Relaxed structures: Cd8Se5Te3

Biaxial strain was applied to Cd8Se5Te3 in the (0001) plane. Positive strain is tensile. Indices refer to the conventional cell of the ordered crystal (P3m1). The atoms and the rest of the lattice relaxed, so that the only stress is the imposed one.

Cd8Se5Te3 (P3m1), relaxed in PBEsol (VASP):
{"group": "P3m1", "cell": {"a": 4.414, "c": 28.841}, "sites": [["Cd", "1a", 0, 0, 0.1165], ["Cd", "1a", 0, 0, 0.3858], ["Cd", "1a", 0, 0, 0.6239], ["Cd", "1a", 0, 0, 0.8782], ["Cd", "1c", "2/3", "1/3", 0.2515], ["Cd", "1c", "2/3", "1/3", 0.5046], ["Cd", "1c", "2/3", "1/3", 0.7433], ["Cd", "1c", "2/3", "1/3", 0.997], ["Se", "1a", 0, 0, 0.4771], ["Se", "1a", 0, 0, 0.7156], ["Se", "1a", 0, 0, 0.9695], ["Se", "1c", "2/3", "1/3", 0.0888], ["Se", "1c", "2/3", "1/3", 0.5964], ["Te", "1a", 0, 0, 0.2141], ["Te", "1c", "2/3", "1/3", 0.3484], ["Te", "1c", "2/3", "1/3", 0.8409]]}

Cd8Se5Te3 (P3m1), -1% biaxial strain in the (0001) plane, relaxed in PBEsol (VASP):
{"group": "P3m1", "cell": {"a": 4.37, "c": 29.103}, "sites": [["Cd", "1a", 0, 0, 0.117], ["Cd", "1a", 0, 0, 0.3862], ["Cd", "1a", 0, 0, 0.6244], ["Cd", "1a", 0, 0, 0.8787], ["Cd", "1c", "2/3", "1/3", 0.252], ["Cd", "1c", "2/3", "1/3", 0.505], ["Cd", "1c", "2/3", "1/3", 0.7439], ["Cd", "1c", "2/3", "1/3", 0.9976], ["Se", "1a", 0, 0, 0.4764], ["Se", "1a", 0, 0, 0.7152], ["Se", "1a", 0, 0, 0.9691], ["Se", "1c", "2/3", "1/3", 0.0884], ["Se", "1c", "2/3", "1/3", 0.5958], ["Te", "1a", 0, 0, 0.2136], ["Te", "1c", "2/3", "1/3", 0.3478], ["Te", "1c", "2/3", "1/3", 0.8405]]}

Cd8Se5Te3 (P3m1), -2% biaxial strain in the (0001) plane, relaxed in PBEsol (VASP):
{"group": "P3m1", "cell": {"a": 4.326, "c": 29.376}, "sites": [["Cd", "1a", 0, 0, 0.1174], ["Cd", "1a", 0, 0, 0.3867], ["Cd", "1a", 0, 0, 0.625], ["Cd", "1a", 0, 0, 0.8792], ["Cd", "1c", "2/3", "1/3", 0.2526], ["Cd", "1c", "2/3", "1/3", 0.5056], ["Cd", "1c", "2/3", "1/3", 0.7445], ["Cd", "1c", "2/3", "1/3", 0.998], ["Se", "1a", 0, 0, 0.4759], ["Se", "1a", 0, 0, 0.7148], ["Se", "1a", 0, 0, 0.9686], ["Se", "1c", "2/3", "1/3", 0.0879], ["Se", "1c", "2/3", "1/3", 0.5953], ["Te", "1a", 0, 0, 0.2131], ["Te", "1c", "2/3", "1/3", 0.3472], ["Te", "1c", "2/3", "1/3", 0.84]]}

Cd8Se5Te3 (P3m1), -3% biaxial strain in the (0001) plane, relaxed in PBEsol (VASP):
{"group": "P3m1", "cell": {"a": 4.282, "c": 29.638}, "sites": [["Cd", "1a", 0, 0, 0.118], ["Cd", "1a", 0, 0, 0.3872], ["Cd", "1a", 0, 0, 0.6255], ["Cd", "1a", 0, 0, 0.8797], ["Cd", "1c", "2/3", "1/3", 0.2531], ["Cd", "1c", "2/3", "1/3", 0.5061], ["Cd", "1c", "2/3", "1/3", 0.745], ["Cd", "1c", "2/3", "1/3", 0.9985], ["Se", "1a", 0, 0, 0.4753], ["Se", "1a", 0, 0, 0.7143], ["Se", "1a", 0, 0, 0.968], ["Se", "1c", "2/3", "1/3", 0.0874], ["Se", "1c", "2/3", "1/3", 0.5948], ["Te", "1a", 0, 0, 0.2126], ["Te", "1c", "2/3", "1/3", 0.3467], ["Te", "1c", "2/3", "1/3", 0.8394]]}

Cd8Se5Te3 (P3m1), -3% biaxial strain in the (0001) plane, other dimensions held, relaxed in PBEsol (VASP):
{"group": "P3m1", "cell": {"a": 4.282, "c": 28.843}, "sites": [["Cd", "1a", 0, 0, 0.1172], ["Cd", "1a", 0, 0, 0.3868], ["Cd", "1a", 0, 0, 0.6247], ["Cd", "1a", 0, 0, 0.8792], ["Cd", "1c", "2/3", "1/3", 0.2525], ["Cd", "1c", "2/3", "1/3", 0.5054], ["Cd", "1c", "2/3", "1/3", 0.7442], ["Cd", "1c", "2/3", "1/3", 0.9978], ["Se", "1a", 0, 0, 0.4764], ["Se", "1a", 0, 0, 0.7149], ["Se", "1a", 0, 0, 0.9688], ["Se", "1c", "2/3", "1/3", 0.088], ["Se", "1c", "2/3", "1/3", 0.5956], ["Te", "1a", 0, 0, 0.213], ["Te", "1c", "2/3", "1/3", 0.3474], ["Te", "1c", "2/3", "1/3", 0.8398]]}
